Relaxed structures: NaSrP

In NaSrP, every P atom was replaced by As or Sb. Each began in the structure of NaSrP, and the atoms and the lattice relaxed within its symmetry.

NaSrP (F-43m), relaxed in LDA (GPAW):
{"group": "F-43m", "cell": {"a": 6.899}, "sites": [["Na", "4a", 0, 0, 0], ["P", "4c", 0.25, 0.25, 0.25], ["Sr", "4b", 0, 0, 0.5]]}

NaSrP (F-43m), relaxed in SCAN (GPAW):
{"group": "F-43m", "cell": {"a": 7.033}, "sites": [["Na", "4a", 0, 0, 0], ["P", "4c", 0.25, 0.25, 0.25], ["Sr", "4b", 0, 0, 0.5]]}

NaSrP (F-43m), relaxed in optB88-vdW (SIESTA):
{"group": "F-43m", "cell": {"a": 7.024}, "sites": [["Na", "4a", 0, 0, 0], ["P", "4c", 0.25, 0.25, 0.25], ["Sr", "4b", 0, 0, 0.5]]}

NaSrAs (F-43m), relaxed in LDA (GPAW):
{"group": "F-43m", "cell": {"a": 7.052}, "sites": [["As", "4c", 0.25, 0.25, 0.25], ["Na", "4a", 0, 0, 0], ["Sr", "4b", 0, 0, 0.5]]}

NaSrAs (F-43m), relaxed in SCAN (GPAW):
{"group": "F-43m", "cell": {"a": 7.194}, "sites": [["As", "4c", 0.25, 0.25, 0.25], ["Na", "4a", 0, 0, 0], ["Sr", "4b", 0, 0, 0.5]]}

NaSrAs (F-43m), relaxed in optB88-vdW (SIESTA):
{"group": "F-43m", "cell": {"a": 7.18}, "sites": [["As", "4c", 0.25, 0.25, 0.25], ["Na", "4a", 0, 0, 0], ["Sr", "4b", 0, 0, 0.5]]}

NaSrSb (F-43m), relaxed in LDA (GPAW):
{"group": "F-43m", "cell": {"a": 7.458}, "sites": [["Na", "4a", 0, 0, 0], ["Sb", "4c", 0.25, 0.25, 0.25], ["Sr", "4b", 0, 0, 0.5]]}

NaSrSb (F-43m), relaxed in SCAN (GPAW):
{"group": "F-43m", "cell": {"a": 7.618}, "sites": [["Na", "4a", 0, 0, 0], ["Sb", "4c", 0.25, 0.25, 0.25], ["Sr", "4b", 0, 0, 0.5]]}

NaSrSb (F-43m), relaxed in optB88-vdW (SIESTA):
{"group": "F-43m", "cell": {"a": 7.597}, "sites": [["Na", "4a", 0, 0, 0], ["Sb", "4c", 0.25, 0.25, 0.25], ["Sr", "4b", 0, 0, 0.5]]}

NaSrAs (F-43m), held on the lattice of NaSrP, relaxed in r2SCAN (VASP):
{"group": "F-43m", "cell": {"a": 7.035}, "sites": [["As", "4c", 0.25, 0.25, 0.25], ["Na", "4a", 0, 0, 0], ["Sr", "4b", 0, 0, 0.5]]}

NaSrAs (F-43m), held on the lattice of NaSrP, relaxed in PBEsol (Quantum ESPRESSO):
{"group": "F-43m", "cell": {"a": 6.976}, "sites": [["As", "4c", 0.25, 0.25, 0.25], ["Na", "4a", 0, 0, 0], ["Sr", "4b", 0, 0, 0.5]]}

NaSrAs (F-43m), held on the lattice of NaSrP, relaxed in LDA (GPAW):
{"group": "F-43m", "cell": {"a": 6.899}, "sites": [["As", "4c", 0.25, 0.25, 0.25], ["Na", "4a", 0, 0, 0], ["Sr", "4b", 0, 0, 0.5]]}

NaSrAs (F-43m), held on the lattice of NaSrP, relaxed in SCAN (GPAW):
{"group": "F-43m", "cell": {"a": 7.033}, "sites": [["As", "4c", 0.25, 0.25, 0.25], ["Na", "4a", 0, 0, 0], ["Sr", "4b", 0, 0, 0.5]]}

NaSrAs (F-43m), held on the lattice of NaSrP, relaxed in optB88-vdW (SIESTA):
{"group": "F-43m", "cell": {"a": 7.024}, "sites": [["As", "4c", 0.25, 0.25, 0.25], ["Na", "4a", 0, 0, 0], ["Sr", "4b", 0, 0, 0.5]]}
